Crystal record: Mg5CoS6 (C2/m)

Mg5CoS6 was modelled from Mg5MnS6 (C2/m) by replacing Mn by Co.

Method
The geometry is from r2SCAN (VASP, 500 eV cutoff) under symmetry constraints. Single-point runs followed with optB88-vdW+SOC (VASP). Values from PBEsol (GPAW) and the machine-learned potential PET-OMat-S follow a separate relaxation.

Computing times, on virtual CPUs of a shared Intel Xeon server
Method | k-points | One run
r2SCAN (VASP) | 6×6×6 | not given
r2SCAN (GPAW) | 6×6×6 | 21 min on 8 CPUs
PBEsol (GPAW) | 6×6×6 | 7 min on 8 CPUs
optB88-vdW+SOC (VASP) | 6×6×6 | not given
TASK (VASP) | 6×6×6 | not given
HSE12s (VASP) | 4×4×3 | not given
HSE06 (VASP) | 4×4×3 | not given
PET-OMat-S | n/a | under 1 s on 1 CPU
PBEsol+DMFT (w2dynamics) | 6×6×6 | not given
One run is the wall time to compute the 12-atom cell from scratch, at fixed geometry with those k-points, plus any analysis of its bands, orbitals and charges, which differs between methods. DMFT's k-points and times are for primitive cells, which can have fewer atoms, and one run covers its bands and all the iterations of its loop.

r2SCAN tends to overstate a metal's moments. The formation energy's elemental references include the S8 molecule. The density of states is a broadened average over interpolated bands, and can be 20% or more from the value at the Fermi level itself. The spins were started parallel, and another order may lie lower. A review of the runs doubts the band gap, density of states and formation energy from r2SCAN (VASP), as the run may have ended in a false, metastable or unconverged electronic or spin state.

Structure
data_Mg5CoS6
_symmetry_space_group_name_H-M 'C2/m'
_symmetry_Int_Tables_number 12
_cell_length_a 6.305
_cell_length_b 10.924
_cell_length_c 6.302
_cell_angle_alpha 90
_cell_angle_beta 109.49
_cell_angle_gamma 90
loop_
_atom_site_label
_atom_site_fract_x
_atom_site_fract_y
_atom_site_fract_z
Mg1 0 0 0
Mg2 0 0.3334 0
Mg3 0 0.1666 0.5
S1 0.2559 0 0.7439
S2 0.2545 0.1633 0.2534
Co1 0 0.5 0.5

Properties
Property | r2SCAN | PBEsol | optB88-vdW+SOC | PET-OMat-S
Formation energy (eV/atom) | −1.406 | −1.205 | n/a | −1.161
Spin moment per atom (μB) | 0.25 | 0.24 | 0.24 | n/a
Volume per atom (Å³) | 17.05 | 16.78 | n/a | 17.34
Bulk modulus (GPa) | n/a | n/a | n/a | 69
Density of states within 0.4 eV of E_F (states/eV per atom) | 0.26 | 0.45 | 0.47 | n/a

It has no band gap in r2SCAN, and the states at the Fermi level are mainly Co d. Dynamical mean-field theory (PBEsol+DMFT in w2dynamics; U = 7.3 eV and J = 0.88 eV on Co d; a static U of 3 eV on S p) describes the paramagnet at 600 K. Such results depend on U and J, and a gap is typically 0.6 eV off. The paramagnet is an insulator, whose states are 50% Co d just below the gap and 4% just above. It has a gap of about 2.8 eV and unscreened d moments of up to 2.9 μB.

Stability
At 0 K, PET-OMat-S finds no imaginary vibration at the zone centre.